Relaxed structures: SrPb5Te6

Biaxial strain was applied to SrPb5Te6 in the (001) plane. Positive strain is tensile. Indices refer to the conventional cell of the ordered crystal (C2/m). On the cubic axes of the simpler crystal in which Sr and Pb aren't told apart, (001) is of the type {111}. The atoms and the rest of the lattice relaxed, so that the only stress is the imposed one.

SrPb5Te6 (C2/m), -3% biaxial strain in the (001) plane, relaxed in HSE06 (VASP):
{"group": "C2/m", "cell": {"a": 7.786, "b": 13.486, "c": 8.224, "beta": 108.39}, "sites": [["Pb", "2d", 0, 0.5, 0.5], ["Pb", "4g", 0, 0.3332, 0], ["Pb", "4h", 0, 0.1652, 0.5], ["Sr", "2a", 0, 0, 0], ["Te", "4i", 0.2461, 0.5, 0.2505], ["Te", "8j", 0.247, 0.3315, 0.747]]}

SrPb5Te6 (C2/m), -3% biaxial strain in the (001) plane, relaxed in PBEsol (VASP):
{"group": "C2/m", "cell": {"a": 7.7, "b": 13.332, "c": 8.153, "beta": 108.32}, "sites": [["Pb", "2d", 0, 0.5, 0.5], ["Pb", "4g", 0, 0.3329, 0], ["Pb", "4h", 0, 0.1647, 0.5], ["Sr", "2a", 0, 0, 0], ["Te", "4i", 0.2459, 0.5, 0.2504], ["Te", "8j", 0.2469, 0.3314, 0.7467]]}

SrPb5Te6 (C2/m), -3% biaxial strain in the (001) plane, relaxed in r2SCAN (VASP):
{"group": "C2/m", "cell": {"a": 7.81, "b": 13.523, "c": 8.249, "beta": 108.37}, "sites": [["Pb", "2d", 0, 0.5, 0.5], ["Pb", "4g", 0, 0.3333, 0], ["Pb", "4h", 0, 0.1655, 0.5], ["Sr", "2a", 0, 0, 0], ["Te", "4i", 0.2464, 0.5, 0.2506], ["Te", "8j", 0.2472, 0.3316, 0.7472]]}

SrPb5Te6 (C2/m), -1.5% biaxial strain in the (001) plane, relaxed in HSE06 (VASP):
{"group": "C2/m", "cell": {"a": 7.906, "b": 13.695, "c": 8.124, "beta": 108.92}, "sites": [["Pb", "2d", 0, 0.5, 0.5], ["Pb", "4g", 0, 0.3333, 0], ["Pb", "4h", 0, 0.1655, 0.5], ["Sr", "2a", 0, 0, 0], ["Te", "4i", 0.246, 0.5, 0.2507], ["Te", "8j", 0.247, 0.3313, 0.7472]]}

SrPb5Te6 (C2/m), -1.5% biaxial strain in the (001) plane, relaxed in PBEsol (VASP):
{"group": "C2/m", "cell": {"a": 7.819, "b": 13.538, "c": 8.043, "beta": 108.88}, "sites": [["Pb", "2d", 0, 0.5, 0.5], ["Pb", "4g", 0, 0.333, 0], ["Pb", "4h", 0, 0.1649, 0.5], ["Sr", "2a", 0, 0, 0], ["Te", "4i", 0.2456, 0.5, 0.2505], ["Te", "8j", 0.2468, 0.3312, 0.747]]}

SrPb5Te6 (C2/m), -1.5% biaxial strain in the (001) plane, relaxed in r2SCAN (VASP):
{"group": "C2/m", "cell": {"a": 7.931, "b": 13.732, "c": 8.147, "beta": 108.91}, "sites": [["Pb", "2d", 0, 0.5, 0.5], ["Pb", "4g", 0, 0.3334, 0], ["Pb", "4h", 0, 0.1658, 0.5], ["Sr", "2a", 0, 0, 0], ["Te", "4i", 0.2462, 0.5, 0.2507], ["Te", "8j", 0.2472, 0.3314, 0.7474]]}

SrPb5Te6 (C2/m), +1.5% biaxial strain in the (001) plane, relaxed in HSE06 (VASP):
{"group": "C2/m", "cell": {"a": 8.147, "b": 14.112, "c": 7.926, "beta": 110.02}, "sites": [["Pb", "2d", 0, 0.5, 0.5], ["Pb", "4g", 0, 0.3338, 0], ["Pb", "4h", 0, 0.1665, 0.5], ["Sr", "2a", 0, 0, 0], ["Te", "4i", 0.2458, 0.5, 0.2509], ["Te", "8j", 0.2469, 0.3311, 0.7476]]}

SrPb5Te6 (C2/m), +1.5% biaxial strain in the (001) plane, relaxed in PBEsol (VASP):
{"group": "C2/m", "cell": {"a": 8.058, "b": 13.951, "c": 7.826, "beta": 110.05}, "sites": [["Pb", "2d", 0, 0.5, 0.5], ["Pb", "4g", 0, 0.3332, 0], ["Pb", "4h", 0, 0.1655, 0.5], ["Sr", "2a", 0, 0, 0], ["Te", "4i", 0.2454, 0.5, 0.2507], ["Te", "8j", 0.2467, 0.3309, 0.7475]]}

SrPb5Te6 (C2/m), +1.5% biaxial strain in the (001) plane, relaxed in r2SCAN (VASP):
{"group": "C2/m", "cell": {"a": 8.173, "b": 14.15, "c": 7.949, "beta": 110.02}, "sites": [["Pb", "2d", 0, 0.5, 0.5], ["Pb", "4g", 0, 0.334, 0], ["Pb", "4h", 0, 0.1668, 0.5], ["Sr", "2a", 0, 0, 0], ["Te", "4i", 0.246, 0.5, 0.2509], ["Te", "8j", 0.2471, 0.3312, 0.7478]]}

SrPb5Te6 (C2/m), +3% biaxial strain in the (001) plane, relaxed in HSE06 (VASP):
{"group": "C2/m", "cell": {"a": 8.267, "b": 14.32, "c": 7.828, "beta": 110.59}, "sites": [["Pb", "2d", 0, 0.5, 0.5], ["Pb", "4g", 0, 0.3344, 0], ["Pb", "4h", 0, 0.1673, 0.5], ["Sr", "2a", 0, 0, 0], ["Te", "4i", 0.2456, 0.5, 0.251], ["Te", "8j", 0.2469, 0.331, 0.7478]]}

SrPb5Te6 (C2/m), +3% biaxial strain in the (001) plane, relaxed in PBEsol (VASP):
{"group": "C2/m", "cell": {"a": 8.177, "b": 14.157, "c": 7.717, "beta": 110.66}, "sites": [["Pb", "2d", 0, 0.5, 0.5], ["Pb", "4g", 0, 0.3335, 0], ["Pb", "4h", 0, 0.1659, 0.5], ["Sr", "2a", 0, 0, 0], ["Te", "4i", 0.2452, 0.5, 0.2508], ["Te", "8j", 0.2467, 0.3308, 0.7477]]}

SrPb5Te6 (C2/m), +3% biaxial strain in the (001) plane, relaxed in r2SCAN (VASP):
{"group": "C2/m", "cell": {"a": 8.294, "b": 14.359, "c": 7.85, "beta": 110.59}, "sites": [["Pb", "2d", 0, 0.5, 0.5], ["Pb", "4g", 0, 0.3346, 0], ["Pb", "4h", 0, 0.1677, 0.5], ["Sr", "2a", 0, 0, 0], ["Te", "4i", 0.2458, 0.5, 0.2509], ["Te", "8j", 0.2471, 0.3311, 0.748]]}

SrPb5Te6 (C2/m), +3% biaxial strain in the (001) plane, other dimensions held, relaxed in HSE06 (VASP):
{"group": "C2/m", "cell": {"a": 8.267, "b": 14.32, "c": 8.052, "beta": 110.0}, "sites": [["Pb", "2d", 0, 0.5, 0.5], ["Pb", "4g", 0, 0.3352, 0], ["Pb", "4h", 0, 0.1683, 0.5], ["Sr", "2a", 0, 0, 0], ["Te", "4i", 0.2451, 0.5, 0.2506], ["Te", "8j", 0.2465, 0.331, 0.7472]]}

SrPb5Te6 (C2/m), +3% biaxial strain in the (001) plane, other dimensions held, relaxed in PBEsol (VASP):
{"group": "C2/m", "cell": {"a": 8.177, "b": 14.157, "c": 7.961, "beta": 110.0}, "sites": [["Pb", "2d", 0, 0.5, 0.5], ["Pb", "4g", 0, 0.3338, 0], ["Pb", "4h", 0, 0.1663, 0.5], ["Sr", "2a", 0, 0, 0], ["Te", "4i", 0.2452, 0.5, 0.2512], ["Te", "8j", 0.2465, 0.3307, 0.7473]]}

SrPb5Te6 (C2/m), +3% biaxial strain in the (001) plane, other dimensions held, relaxed in r2SCAN (VASP):
{"group": "C2/m", "cell": {"a": 8.294, "b": 14.359, "c": 8.075, "beta": 110.0}, "sites": [["Pb", "2d", 0, 0.5, 0.5], ["Pb", "4g", 0, 0.336, 0], ["Pb", "4h", 0, 0.1693, 0.5], ["Sr", "2a", 0, 0, 0], ["Te", "4i", 0.2453, 0.5, 0.2503], ["Te", "8j", 0.2467, 0.3311, 0.7474]]}
